Relaxed structures: NdAuSb2

Films of NdAuSb2 with (100) faces were cut to different thicknesses. Each has the bulk's composition, and bare surfaces. The in-plane lattice was held at the bulk's, and all atoms relaxed.

NdAuSb2 (P4/nmm), spin-polarized, relaxed in PBEsol (our DFT code):
{"group": "P4/nmm", "origin": 2, "cell": {"a": 4.395, "c": 9.994}, "sites": [["Au", "2a", 0.25, 0.75, 0], ["Nd", "2c", 0.25, 0.25, 0.748], ["Sb", "2b", 0.25, 0.75, 0.5], ["Sb", "2c", 0.25, 0.25, 0.1811]]}

NdAuSb2 (P4/nmm), spin-polarized, relaxed in r2SCAN (VASP):
{"group": "P4/nmm", "origin": 2, "cell": {"a": 4.452, "c": 10.345}, "sites": [["Au", "2a", 0.25, 0.75, 0], ["Nd", "2c", 0.25, 0.25, 0.7476], ["Sb", "2b", 0.25, 0.75, 0.5], ["Sb", "2c", 0.25, 0.25, 0.1717]]}

The (100) surface of NdAuSb2 (P4/nmm), 6.6 Å film, spin-polarized, relaxed in PBEsol (our DFT code):
12
Lattice="4.3953 0 0 0 9.9937 0 0 0 17.3953" pbc="T T F"
Sb 2.198 8.594 6.149
Nd 2.198 2.368 6.524
Sb 0 4.793 6.545
Au 0 0.048 6.79
Sb 0 2.117 8.698
Sb 2.198 4.888 8.698
Nd 0 7.352 8.698
Au 2.198 9.71 8.698
Au 0 0.048 10.606
Nd 2.198 2.368 10.871
Sb 0 4.793 10.851
Sb 2.198 8.594 11.247
